Relaxed structures: SnO2

Biaxial strain was applied to SnO2 in the (001) plane. Positive strain is tensile. The atoms and the rest of the lattice relaxed, so that the only stress is the imposed one.

SnO2 (P42/mnm), +1.2% biaxial strain in the (001) plane, relaxed in PBEsol (VASP):
{"group": "P4_2/mnm", "cell": {"a": 4.83, "c": 3.191}, "sites": [["O", "4g", 0.1937, 0.1937, 0.5], ["Sn", "2a", 0, 0, 0]]}

SnO2 (P42/mnm), +2.4% biaxial strain in the (001) plane, relaxed in PBEsol (VASP):
{"group": "P4_2/mnm", "cell": {"a": 4.887, "c": 3.167}, "sites": [["O", "4g", 0.1934, 0.1934, 0.5], ["Sn", "2a", 0, 0, 0]]}

SnO2 (P42/mnm), +3.6% biaxial strain in the (001) plane, relaxed in PBEsol (VASP):
{"group": "P4_2/mnm", "cell": {"a": 4.944, "c": 3.146}, "sites": [["O", "4g", 0.1929, 0.1929, 0.5], ["Sn", "2a", 0, 0, 0]]}

SnO2 (P42/mnm), +3.6% biaxial strain in the (001) plane, other dimensions held, relaxed in PBEsol (VASP):
{"group": "P4_2/mnm", "cell": {"a": 4.944, "c": 3.217}, "sites": [["O", "4g", 0.1918, 0.1918, 0.5], ["Sn", "2a", 0, 0, 0]]}
